Cubic Ag7P from first principles

Ag7P was derived from Cu7P (Fm-3m) by replacing Cu by Ag.

How was it computed?
We optimised the atoms and lattice with plane-wave r2SCAN in our DFT code, keeping the symmetry. We then ran the hybrid HSE06 (our DFT code) on the result. For comparison we relaxed it with PBEsol (our DFT code).

Computing times, on virtual CPUs of a shared AMD EPYC server
Method | k-points | One run
r2SCAN (our DFT code) | 9×9×9 | 38 s on 1 CPU
r2SCAN (GPAW) | 9×9×9 | not given
PBEsol (our DFT code) | 9×9×9 | 21 s on 1 CPU
MN15-L (VASP) | 9×9×9 | not given
MS2 (GPAW) | 9×9×9 | not given
HSE06 (our DFT code) | 7×7×7 | 21 s on 8 CPUs
HSE12 (our DFT code) | 7×7×7 | 50 s on 8 CPUs
One run is the wall time to compute the 8-atom cell from scratch, at fixed geometry with those k-points, plus any analysis of its bands, orbitals and charges, which differs between methods.

A machine-learned potential finds that this structure, once disturbed, distorts and gains at least 10 meV per atom. The formation energy's elemental references include orthorhombic P. HSE06 tends to make a metal's bands too wide and its moments too large, so a GGA is often nearer to measurement. The density of states is a broadened average over interpolated bands, and can be 20% or more from the value at the Fermi level itself.

What does the calculation predict?
Method | Formation energy (eV/atom) | Volume per atom (Å³) | Bulk modulus (GPa) | Density of states at E_F (states/eV per atom)
r2SCAN | 0.121 | 17.13 | n/a | 0.28
HSE06 | n/a | n/a | n/a | 0.20
PBEsol | 0.099 | 16.49 | 118 | 0.28

It has no band gap in r2SCAN. It has none in HSE06 or HSE12 either. With 11×11×11 k-points in place of 9×9×9, r2SCAN gives a density of states at E_F of 0.25 states/eV per atom. BLYP in the program VASP disagrees on the volume per atom, giving 19.12 Å³. The machine-learned potential PET-MAD-S 1.6 disagrees on the bulk modulus, giving 87 GPa.

What is known of its stability?
At 0 K, PBEsol finds no imaginary vibration at the zone centre, though the machine-learned potential PET-MAD-S 1.6 finds it unstable, with imaginary vibration in a supercell of 64 atoms (down to 89i cm⁻¹). In r2SCAN it is unstable against its elements.

Where are the atoms?
The crystal is cubic (Fm-3m). Its primitive cell in extended XYZ format, in Å:
8
Lattice="0 4.0921 4.0921 4.0921 0 4.0921 4.0921 4.0921 0" pbc="T T T"
P 4.092 4.092 4.092
Ag 0 0 0
Ag 0 2.046 2.046
Ag 2.046 4.092 2.046
Ag 4.092 2.046 2.046
Ag 2.046 0 2.046
Ag 2.046 2.046 4.092
Ag 2.046 2.046 0